Relaxed structures: CdSe

A uniaxial stress strained CdSe along [110]. Positive strain is tensile. The atoms and the rest of the lattice relaxed, so that the only stress is the imposed one.

CdSe (F-43m), relaxed in N12 (VASP):
{"group": "F-43m", "cell": {"a": 6.108}, "sites": [["Cd", "4a", 0, 0, 0], ["Se", "4d", 0.25, 0.25, 0.75]]}

CdSe (F-43m), relaxed in optB86b-vdW (VASP):
{"group": "F-43m", "cell": {"a": 6.149}, "sites": [["Cd", "4a", 0, 0, 0], ["Se", "4d", 0.25, 0.25, 0.75]]}

CdSe (F-43m), relaxed in PBE0 (our DFT code):
{"group": "F-43m", "cell": {"a": 6.138}, "sites": [["Cd", "4a", 0, 0, 0], ["Se", "4d", 0.25, 0.25, 0.75]]}

CdSe (F-43m), -3% uniaxial strain along [110], relaxed in HSE06 (our DFT code):
{"group": "Imm2", "cell": {"a": 4.214, "b": 4.343, "c": 6.27}, "sites": [["Cd", "2a", 0, 0, 0.003], ["Se", "2b", 0, 0.5, 0.247]]}

CdSe (F-43m), -3% uniaxial strain along [110], relaxed in PBEsol (our DFT code):
{"group": "Imm2", "cell": {"a": 4.171, "b": 4.3, "c": 6.211}, "sites": [["Cd", "2a", 0, 0, 0.0032], ["Se", "2b", 0, 0.5, 0.2468]]}

CdSe (F-43m), -3% uniaxial strain along [110], relaxed in r2SCAN (our DFT code):
{"group": "Imm2", "cell": {"a": 4.207, "b": 4.335, "c": 6.266}, "sites": [["Cd", "2a", 0, 0, 0.0031], ["Se", "2b", 0, 0.5, 0.2469]]}

CdSe (F-43m), -3% uniaxial strain along [110], relaxed in N12 (VASP):
{"group": "Imm2", "cell": {"a": 4.189, "b": 4.318, "c": 6.231}, "sites": [["Cd", "2a", 0, 0, 0.0029], ["Se", "2b", 0, 0.5, 0.2471]]}

CdSe (F-43m), -3% uniaxial strain along [110], relaxed in optB86b-vdW (VASP):
{"group": "Imm2", "cell": {"a": 4.218, "b": 4.346, "c": 6.285}, "sites": [["Cd", "2a", 0, 0, 0.0031], ["Se", "2b", 0, 0.5, 0.2469]]}

CdSe (F-43m), -3% uniaxial strain along [110], relaxed in PBE0 (our DFT code):
{"group": "Imm2", "cell": {"a": 4.21, "b": 4.34, "c": 6.264}, "sites": [["Cd", "2a", 0, 0, 0.003], ["Se", "2b", 0, 0.5, 0.247]]}

CdSe (F-43m), -3% uniaxial strain along [110], relaxed in LDA (CP2K):
{"group": "Imm2", "cell": {"a": 4.143, "b": 4.271, "c": 6.166}, "sites": [["Cd", "2a", 0, 0, 0.0032], ["Se", "2b", 0, 0.5, 0.2468]]}

CdSe (F-43m), -1.5% uniaxial strain along [110], relaxed in HSE06 (our DFT code):
{"group": "Imm2", "cell": {"a": 4.279, "b": 4.344, "c": 6.208}, "sites": [["Cd", "2a", 0, 0, 0.0015], ["Se", "2b", 0, 0.5, 0.2485]]}

CdSe (F-43m), -1.5% uniaxial strain along [110], relaxed in PBEsol (our DFT code):
{"group": "Imm2", "cell": {"a": 4.236, "b": 4.299, "c": 6.148}, "sites": [["Cd", "2a", 0, 0, 0.0016], ["Se", "2b", 0, 0.5, 0.2484]]}

CdSe (F-43m), -1.5% uniaxial strain along [110], relaxed in r2SCAN (our DFT code):
{"group": "Imm2", "cell": {"a": 4.272, "b": 4.335, "c": 6.201}, "sites": [["Cd", "2a", 0, 0, 0.0015], ["Se", "2b", 0, 0.5, 0.2485]]}

CdSe (F-43m), -1.5% uniaxial strain along [110], relaxed in N12 (VASP):
{"group": "Imm2", "cell": {"a": 4.254, "b": 4.318, "c": 6.17}, "sites": [["Cd", "2a", 0, 0, 0.0015], ["Se", "2b", 0, 0.5, 0.2485]]}

CdSe (F-43m), -1.5% uniaxial strain along [110], relaxed in optB86b-vdW (VASP):
{"group": "Imm2", "cell": {"a": 4.283, "b": 4.347, "c": 6.219}, "sites": [["Cd", "2a", 0, 0, 0.0016], ["Se", "2b", 0, 0.5, 0.2484]]}

CdSe (F-43m), -1.5% uniaxial strain along [110], relaxed in PBE0 (our DFT code):
{"group": "Imm2", "cell": {"a": 4.275, "b": 4.34, "c": 6.203}, "sites": [["Cd", "2a", 0, 0, 0.0015], ["Se", "2b", 0, 0.5, 0.2485]]}

CdSe (F-43m), -1.5% uniaxial strain along [110], relaxed in LDA (CP2K):
{"group": "Imm2", "cell": {"a": 4.207, "b": 4.27, "c": 6.104}, "sites": [["Cd", "2a", 0, 0, 0.0016], ["Se", "2b", 0, 0.5, 0.2484]]}

CdSe (F-43m), +1.5% uniaxial strain along [110], relaxed in HSE06 (our DFT code):
{"group": "Imm2", "cell": {"a": 4.346, "b": 4.409, "c": 6.077}, "sites": [["Cd", "2a", 0, 0, 0.9985], ["Se", "2b", 0, 0.5, 0.7515]]}

CdSe (F-43m), +1.5% uniaxial strain along [110], relaxed in PBEsol (our DFT code):
{"group": "Imm2", "cell": {"a": 4.302, "b": 4.365, "c": 6.013}, "sites": [["Cd", "2a", 0, 0, 0.9985], ["Se", "2b", 0, 0.5, 0.7515]]}

CdSe (F-43m), +1.5% uniaxial strain along [110], relaxed in r2SCAN (our DFT code):
{"group": "Imm2", "cell": {"a": 4.34, "b": 4.402, "c": 6.063}, "sites": [["Cd", "2a", 0, 0, 0.9985], ["Se", "2b", 0, 0.5, 0.7515]]}

CdSe (F-43m), +1.5% uniaxial strain along [110], relaxed in N12 (VASP):
{"group": "Imm2", "cell": {"a": 4.32, "b": 4.383, "c": 6.043}, "sites": [["Cd", "2a", 0, 0, 0.9986], ["Se", "2b", 0, 0.5, 0.7514]]}

CdSe (F-43m), +1.5% uniaxial strain along [110], relaxed in optB86b-vdW (VASP):
{"group": "Imm2", "cell": {"a": 4.351, "b": 4.414, "c": 6.077}, "sites": [["Cd", "2a", 0, 0, 0.9984], ["Se", "2b", 0, 0.5, 0.7516]]}

CdSe (F-43m), +1.5% uniaxial strain along [110], relaxed in PBE0 (our DFT code):
{"group": "Imm2", "cell": {"a": 4.342, "b": 4.405, "c": 6.072}, "sites": [["Cd", "2a", 0, 0, 0.0015], ["Se", "2b", 0, 0.5, 0.2485]]}

CdSe (F-43m), +1.5% uniaxial strain along [110], relaxed in LDA (CP2K):
{"group": "Imm2", "cell": {"a": 4.272, "b": 4.335, "c": 5.972}, "sites": [["Cd", "2a", 0, 0, 0.9984], ["Se", "2b", 0, 0.5, 0.7516]]}

CdSe (F-43m), +3% uniaxial strain along [110], relaxed in HSE06 (our DFT code):
{"group": "Imm2", "cell": {"a": 4.348, "b": 4.475, "c": 6.008}, "sites": [["Cd", "2a", 0, 0, 0.0029], ["Se", "2b", 0, 0.5, 0.2471]]}

CdSe (F-43m), +3% uniaxial strain along [110], relaxed in PBEsol (our DFT code):
{"group": "Imm2", "cell": {"a": 4.305, "b": 4.429, "c": 5.941}, "sites": [["Cd", "2a", 0, 0, 0.9969], ["Se", "2b", 0, 0.5, 0.7531]]}

CdSe (F-43m), +3% uniaxial strain along [110], relaxed in r2SCAN (our DFT code):
{"group": "Imm2", "cell": {"a": 4.344, "b": 4.467, "c": 5.989}, "sites": [["Cd", "2a", 0, 0, 0.997], ["Se", "2b", 0, 0.5, 0.753]]}

CdSe (F-43m), +3% uniaxial strain along [110], relaxed in N12 (VASP):
{"group": "Imm2", "cell": {"a": 4.322, "b": 4.448, "c": 5.976}, "sites": [["Cd", "2a", 0, 0, 0.9972], ["Se", "2b", 0, 0.5, 0.7528]]}

CdSe (F-43m), +3% uniaxial strain along [110], relaxed in optB86b-vdW (VASP):
{"group": "Imm2", "cell": {"a": 4.355, "b": 4.479, "c": 6.001}, "sites": [["Cd", "2a", 0, 0, 0.9969], ["Se", "2b", 0, 0.5, 0.7531]]}

CdSe (F-43m), +3% uniaxial strain along [110], relaxed in PBE0 (our DFT code):
{"group": "Imm2", "cell": {"a": 4.345, "b": 4.471, "c": 6.002}, "sites": [["Cd", "2a", 0, 0, 0.9971], ["Se", "2b", 0, 0.5, 0.7529]]}

CdSe (F-43m), +3% uniaxial strain along [110], relaxed in LDA (CP2K):
{"group": "Imm2", "cell": {"a": 4.274, "b": 4.399, "c": 5.902}, "sites": [["Cd", "2a", 0, 0, 0.9969], ["Se", "2b", 0, 0.5, 0.7531]]}

CdSe (F-43m), +3% uniaxial strain along [110], other dimensions held, relaxed in HSE06 (our DFT code):
{"group": "Imm2", "cell": {"a": 4.344, "b": 4.475, "c": 6.144}, "sites": [["Cd", "2a", 0, 0, 0.9973], ["Se", "2b", 0, 0.5, 0.7527]]}

CdSe (F-43m), +3% uniaxial strain along [110], other dimensions held, relaxed in PBEsol (our DFT code):
{"group": "Imm2", "cell": {"a": 4.3, "b": 4.429, "c": 6.082}, "sites": [["Cd", "2a", 0, 0, 0.9971], ["Se", "2b", 0, 0.5, 0.7529]]}

CdSe (F-43m), +3% uniaxial strain along [110], other dimensions held, relaxed in r2SCAN (our DFT code):
{"group": "Imm2", "cell": {"a": 4.337, "b": 4.467, "c": 6.134}, "sites": [["Cd", "2a", 0, 0, 0.0029], ["Se", "2b", 0, 0.5, 0.2471]]}

CdSe (F-43m), +3% uniaxial strain along [110], other dimensions held, relaxed in N12 (VASP):
{"group": "Imm2", "cell": {"a": 4.319, "b": 4.448, "c": 6.108}, "sites": [["Cd", "2a", 0, 0, 0.0026], ["Se", "2b", 0, 0.5, 0.2474]]}

CdSe (F-43m), +3% uniaxial strain along [110], other dimensions held, relaxed in optB86b-vdW (VASP):
{"group": "Imm2", "cell": {"a": 4.348, "b": 4.479, "c": 6.149}, "sites": [["Cd", "2a", 0, 0, 0.0029], ["Se", "2b", 0, 0.5, 0.2471]]}

CdSe (F-43m), +3% uniaxial strain along [110], other dimensions held, relaxed in PBE0 (our DFT code):
{"group": "Imm2", "cell": {"a": 4.34, "b": 4.471, "c": 6.138}, "sites": [["Cd", "2a", 0, 0, 0.0027], ["Se", "2b", 0, 0.5, 0.2473]]}

CdSe (F-43m), +3% uniaxial strain along [110], other dimensions held, relaxed in LDA (CP2K):
{"group": "Imm2", "cell": {"a": 4.271, "b": 4.399, "c": 6.04}, "sites": [["Cd", "2a", 0, 0, 0.9971], ["Se", "2b", 0, 0.5, 0.7529]]}
